Crystal record: Fe4PdPtB4 (P4/m)

Fe4PdPtB4 was built from Fe2NiB2 (P4/mbm) by replacing Ni by Pd, then replacing 50% of the Pd by Pt in an ordered pattern.

Method
Structure relaxed by r2SCAN in our DFT code. Relaxed separately: the hybrid HSE06 (our DFT code).

Computing times, on virtual CPUs of a shared AMD EPYC server
Method | k-points | One run
r2SCAN (our DFT code) | 6×6×11 | 1.8 min on 1 CPU
r2SCAN+SOC (VASP) | 6×6×11 | not given
rMS-RPBEl (VASP) | 6×6×11 | not given
revTPSS (VASP) | 6×6×11 | not given
HSE06 (our DFT code) | 6×6×10 | 91 s on 12 CPUs
PBEsol+DMFT (w2dynamics) | 14×8×8 | not given
One run is the wall time to compute the 10-atom cell from scratch, at fixed geometry with those k-points, plus any analysis of its bands, orbitals and charges, which differs between methods. DMFT's k-points and times are for primitive cells, which can have fewer atoms, and one run covers its bands and all the iterations of its loop.

r2SCAN tends to overstate a metal's moments. HSE06 tends to make a metal's bands too wide and its moments too large, so a GGA is often nearer to measurement. Bulk Fe4PdPtB4 was computed with parallel spins. At its relaxed geometry under PBEsol, the lower of two antiparallel starts ends about 60 meV per magnetic atom higher, and no other order was tried. That test may not hold for r2SCAN, which finds much larger moments.

Structure
The crystal is tetragonal (P4/m). Its primitive cell in JSON:
{"lattice_angstrom": [[5.6125, 0.0, 0.0], [0.0, 5.6125, 0.0], [0.0, 0.0, 3.1324]], "species": ["B", "B", "B", "B", "Fe", "Fe", "Fe", "Fe", "Pt", "Pd"], "fractional": [[0.3864, 0.8892, 0.5], [0.6136, 0.1108, 0.5], [0.1108, 0.3864, 0.5], [0.8892, 0.6136, 0.5], [0.1678, 0.6645, 0.0], [0.8322, 0.3355, 0.0], [0.3355, 0.1678, 0.0], [0.6645, 0.8322, 0.0], [0.0, 0.0, 0.5], [0.5, 0.5, 0.5]]}

Properties
Formation energy (eV/atom): r2SCAN gives −0.103, HSE06 gives −0.114
Spin moment per atom (μB): r2SCAN gives 1.05, HSE06 gives 1.24
Volume per atom (Å³): r2SCAN gives 9.87, HSE06 gives 10.20
Bulk modulus (GPa): r2SCAN gives 214

It has no band gap in r2SCAN, and the states at the Fermi level are mainly Fe d. It has none in HSE06 either. PBEsol in our DFT code disagrees on the spin moment per atom, giving 0.74 μB. Dynamical mean-field theory (PBEsol+DMFT in w2dynamics; U = 6.6 eV and J = 0.82 eV on Fe d; U = 5.1 eV and J = 0.7 eV on Pd d) describes the paramagnet at 600 K. Such results depend on U and J. The paramagnet is a metal whose quasiparticles are damped, so its mass enhancement is rough. It has a mass enhancement of 3.0 and unscreened d moments of up to 1.3 μB.

Stability
At 0 K, PBEsol in our DFT code finds no imaginary vibration at the zone centre, though HSE06 finds a vibration that is very soft or unstable.